Ca3CoGe2O8 (C2/c)

The starting structure is that of Ca3MgSi2O8 (C2/c), with Mg replaced by Co, and Si replaced by Ge.

Method
VASP relaxed the atoms and the lattice in PBE+U, with PBE PAW potentials (O, Ca_pv, Co, Ge_d), a 520 eV cutoff, Gaussian smearing of 0.05 eV, U = 3.32 eV on Co d and 5×5×2 k-points along the computed cell's own vectors. r2SCAN was run once at that geometry, with no U, from the same starting spins. The spins are collinear and spin–orbit coupling is left out, so no moment has an orbital part. An atom's moment is the part within a sphere round it, so the atoms' moments needn't add up to the cell's. In a test, such moments on V to Ni lay typically 0.2 to 0.4 μB from measured ordered moments. In a test, a search of spin orders like the one below ended with antiparallel spins for three in four known antiferromagnets, and with parallel ones for seven in eight ferromagnets.

Computing times, on virtual CPUs of a shared Intel Xeon server
Method | k-points | Work | Runs | Total CPU time
PBE+U (VASP) | 5×5×2 | 1 cell of 28 atoms, relaxed | 7 | 18 h
r2SCAN (VASP) | 5×5×2 | 1 cell of 28 atoms, fixed geometry | 1 | 4.7 h
A total includes any relaxation, mostly from another method's geometry, and further runs for band edges, spin states, other properties or references, whose cells and meshes can differ.

The PBE+U formation energy is against the pure elements, each relaxed by the same method but with no U on Co. It includes the fitted corrections of Wang et al. (2021) that the Materials Project uses: −0.687 eV for each O and −1.638 eV for each Co. In a test on known compounds, such values lay typically 0.05 eV per atom from measured enthalpies, and over 0.18 in one case of ten. It doesn't show whether the crystal is stable against other compounds.

Structure
The crystal is monoclinic (C2/c). Its 28-atom cell in JSON:
{"lattice_angstrom": [[4.9438, -2.7362, 0.1], [4.9438, 2.7362, 0.1], [-0.2252, 0.0, 13.4414]], "species": ["O", "O", "O", "O", "O", "O", "O", "O", "O", "O", "O", "O", "O", "O", "O", "O", "Ca", "Ca", "Ca", "Ca", "Ca", "Ca", "Co", "Co", "Ge", "Ge", "Ge", "Ge"], "fractional": [[0.8525, 0.257, 0.3694], [0.743, 0.1475, 0.1306], [0.1475, 0.743, 0.6306], [0.257, 0.8525, 0.8694], [0.7978, 0.7939, 0.4361], [0.2061, 0.2022, 0.0639], [0.2022, 0.2061, 0.5639], [0.7939, 0.7978, 0.9361], [0.3496, 0.7286, 0.4207], [0.2714, 0.6504, 0.0793], [0.6504, 0.2714, 0.5793], [0.7286, 0.3496, 0.9207], [0.5669, 0.7785, 0.2398], [0.2215, 0.4331, 0.2602], [0.4331, 0.2215, 0.7602], [0.7785, 0.5669, 0.7398], [0.7099, 0.6047, 0.0845], [0.3953, 0.2901, 0.4155], [0.2901, 0.3953, 0.9155], [0.6047, 0.7099, 0.5845], [0.0911, 0.9089, 0.25], [0.9089, 0.0911, 0.75], [0.0, 0.0, 0.5], [0.0, 0.0, 0.0], [0.6761, 0.6262, 0.3578], [0.3738, 0.3239, 0.1422], [0.3239, 0.3738, 0.6422], [0.6262, 0.6761, 0.8578]]}

Spin moments in μB, in the same order of atoms:
PBE+U: 0.03 −0.03 0.03 −0.03 0.02 −0.02 0.02 −0.02 0.03 −0.03 0.03 −0.03 0.01 −0.01 0.01 −0.01 0.00 0.00 0.00 0.00 0.00 0.00 2.74 −2.74 0.02 −0.02 0.02 −0.02
r2SCAN: 0.04 −0.04 0.04 −0.04 0.02 −0.02 0.02 −0.02 0.04 −0.04 0.04 −0.04 0.01 −0.01 0.01 −0.01 0.00 0.00 0.00 0.00 0.00 0.00 2.70 −2.70 0.02 −0.02 0.02 −0.02

Results
Property | Method and value
Net spin moment of the 28-atom cell | PBE+U gives 0.00 μB, r2SCAN gives 0.00 μB
Formation energy | PBE+U gives −2.600 eV/atom
Volume | PBE+U gives 12.99 Å³ per atom

In PBE+U the state given has antiparallel spins that cancel, and a gap at the computed k-points. Its spins started with sizes of 4 μB on Co. The crystal was first relaxed from a start with parallel spins, and one other pattern of signs was then tried at that geometry. That lay 24 meV per atom of Co below the first state, so it was relaxed in its turn and is the one given. The first had parallel spins, with a net moment of 6.00 μB for this cell. An order that wasn't tried may lie lower. The relaxation kept the symmetry of the atoms and their starting spins. Any distortions of under 0.02 Å were then averaged out.